Tetragonal YZnCuSi2 from first principles

YZnCuSi2 was built from YAuCuSi2 (I-4m2) by replacing Au by Zn.

Method
Structure relaxed by r2SCAN in our DFT code. Relaxed separately: the hybrid HSE06 (our DFT code).

Computing times, on virtual CPUs of a shared AMD EPYC server
Method | k-points | One run
r2SCAN (our DFT code) | 10×10×10 | 40 s on 1 CPU
r2SCAN-L (VASP) | 10×10×10 | not given
MS2 (GPAW) | 10×10×10 | not given
HSE06 (our DFT code) | 8×8×8 | 47 s on 4 CPUs
One run is the wall time to compute the 5-atom cell from scratch, at fixed geometry with those k-points, plus any analysis of its bands, orbitals and charges, which differs between methods.

The plasma energy is the unscreened one, from the bands' slopes on the Fermi surface, which was sampled on a fine grid of its own, and not on the k-mesh. It is not the plasmon's energy, which is shifted by transitions between bands. Among metals that have been measured, Drude fits to optical data mostly come within 10% of such values for simple and noble metals. They are up to about 40% lower for transition metals and their compounds, and lower still for strongly correlated ones. The mean over directions is a root mean square. The resistivity is only the part that phonons cause in a perfect, ordered crystal, by the Boltzmann equation with harmonic phonons and no thermal expansion. In tests, half of 74 compounds measured 1.1 to 2 times r2SCAN's value, or 1.2 to 2.1 times PBEsol's, in part from their defects. A quarter measured more, carbides often several times as much, and a few about a third less than was computed. The mean over directions is the inverse of the mean conductivity, and is near a polycrystal's value. HSE06 tends to make a metal's bands too wide and its moments too large, so a GGA is often nearer to measurement.

Properties
Property | r2SCAN | HSE06
Formation energy (eV/atom) | −0.511 | −0.500
Volume per atom (Å³) | 16.27 | 16.49
Resistivity from phonons at 300 K (mean over directions), in μΩ cm | 26.5 | n/a
Drude plasma energy (mean over directions), in eV | 3.68 | n/a

It has no band gap in r2SCAN. It has none in HSE06 either.

Stability
At 0 K, r2SCAN finds no imaginary vibration in a supercell of 320 atoms.

Structure
The crystal is tetragonal (I-4m2). Its primitive cell in fractional coordinates:
a, b, c = 4.013, 4.013, 5.794 Å; α, β, γ = 110.26°, 69.74°, 90°
Si 0.3851 0.6149 0.2299
Si 0.6149 0.3851 0.7701
Cu 0.25 0.25 0.5
Y 0 0 0
Zn 0.75 0.75 0.5